Relaxed structures: Gd2O3

In Gd2O3, one Gd atom in 16 (site 1 of 2) was replaced by Sr, Zr or Hf. All runs used one cell of 40 atoms, in which the atoms and the lattice relaxed.

Gd2O3 (Ia-3), spin-polarized, relaxed in PBEsol:
{"group": "Ia-3", "cell": {"a": 10.721}, "sites": [["Gd", "8b", 0.25, 0.25, 0.25], ["Gd", "24d", 0, 0.25, 0.4685], ["O", "48e", 0.1095, 0.1504, 0.6208]]}

Gd2O3 (Ia-3), spin-polarized, relaxed in r2SCAN:
{"group": "Ia-3", "cell": {"a": 10.801}, "sites": [["Gd", "8b", 0.25, 0.25, 0.25], ["Gd", "24d", 0, 0.25, 0.4686], ["O", "48e", 0.1092, 0.1507, 0.6207]]}

Gd2O3 (Ia-3), spin-polarized, relaxed in HSE06:
{"group": "Ia-3", "cell": {"a": 10.803}, "sites": [["Gd", "8b", 0.25, 0.25, 0.25], ["Gd", "24d", 0, 0.25, 0.4683], ["O", "48e", 0.1094, 0.1506, 0.6206]]}

Sr substituting for Gd (site 1 of 2) in Gd2O3 (Ia-3), 1 in 16, spin-polarized, relaxed in PBEsol:
{"group": "R-3", "cell": {"a": 15.194, "c": 9.306}, "sites": [["Gd", "9d", 0, 0.5, 0.5], ["Gd", "18f", 0.0085, 0.7692, 0.5222], ["Gd", "18f", 0.0734, 0.1781, 0.1459], ["O", "18f", 0.0019, 0.7296, 0.7633], ["O", "18f", 0.0057, 0.483, 0.2564], ["O", "18f", 0.0667, 0.1629, 0.891], ["O", "18f", 0.0771, 0.9086, 0.3837], ["Sr", "3b", 0, 0, 0.5]]}

Sr substituting for Gd (site 1 of 2) in Gd2O3 (Ia-3), 1 in 16, spin-polarized, relaxed in r2SCAN:
{"group": "R-3", "cell": {"a": 15.315, "c": 9.38}, "sites": [["Gd", "9d", 0, 0.5, 0.5], ["Gd", "18f", 0.0084, 0.769, 0.5221], ["Gd", "18f", 0.0735, 0.178, 0.146], ["O", "18f", 0.0019, 0.7293, 0.7633], ["O", "18f", 0.0056, 0.4826, 0.2564], ["O", "18f", 0.0666, 0.1627, 0.8906], ["O", "18f", 0.0769, 0.9083, 0.3834], ["Sr", "3b", 0, 0, 0.5]]}

Zr substituting for Gd (site 1 of 2) in Gd2O3 (Ia-3), 1 in 16, spin-polarized, relaxed in PBEsol:
{"group": "R-3", "cell": {"a": 15.093, "c": 9.279}, "sites": [["Gd", "9d", 0, 0.5, 0.5], ["Gd", "18f", 0.0119, 0.7728, 0.5192], ["Gd", "18f", 0.0729, 0.1759, 0.1465], ["O", "18f", 0.0012, 0.2701, 0.244], ["O", "18f", 0.0074, 0.4829, 0.2524], ["O", "18f", 0.0673, 0.925, 0.3884], ["O", "18f", 0.0675, 0.1643, 0.8941], ["Zr", "3b", 0, 0, 0.5]]}

Zr substituting for Gd (site 1 of 2) in Gd2O3 (Ia-3), 1 in 16, spin-polarized, relaxed in r2SCAN:
{"group": "R-3", "cell": {"a": 15.197, "c": 9.353}, "sites": [["Gd", "9d", 0, 0.5, 0.5], ["Gd", "18f", 0.0114, 0.7722, 0.5188], ["Gd", "18f", 0.0736, 0.1761, 0.147], ["O", "18f", 0.0013, 0.2702, 0.2439], ["O", "18f", 0.0078, 0.4833, 0.2526], ["O", "18f", 0.0672, 0.9254, 0.3883], ["O", "18f", 0.0678, 0.1639, 0.8942], ["Zr", "3b", 0, 0, 0.5]]}

Hf substituting for Gd (site 1 of 2) in Gd2O3 (Ia-3), 1 in 16, spin-polarized, relaxed in PBEsol:
{"group": "R-3", "cell": {"a": 15.084, "c": 9.28}, "sites": [["Gd", "9d", 0, 0.5, 0.5], ["Gd", "18f", 0.012, 0.773, 0.519], ["Gd", "18f", 0.073, 0.176, 0.1466], ["Hf", "3b", 0, 0, 0.5], ["O", "18f", 0.0014, 0.2701, 0.2443], ["O", "18f", 0.0075, 0.4829, 0.2523], ["O", "18f", 0.0668, 0.9257, 0.3882], ["O", "18f", 0.0676, 0.1642, 0.8943]]}

Hf substituting for Gd (site 1 of 2) in Gd2O3 (Ia-3), 1 in 16, spin-polarized, relaxed in r2SCAN:
{"group": "R-3", "cell": {"a": 15.185, "c": 9.352}, "sites": [["Gd", "9e", 0, 0.5, 0], ["Gd", "18f", 0.0116, 0.7725, 0.0186], ["Gd", "18f", 0.0737, 0.1762, 0.6471], ["Hf", "3a", 0, 0, 0], ["O", "18f", 0.0014, 0.2703, 0.7441], ["O", "18f", 0.008, 0.4833, 0.7525], ["O", "18f", 0.0665, 0.9263, 0.8882], ["O", "18f", 0.0679, 0.1639, 0.3943]]}
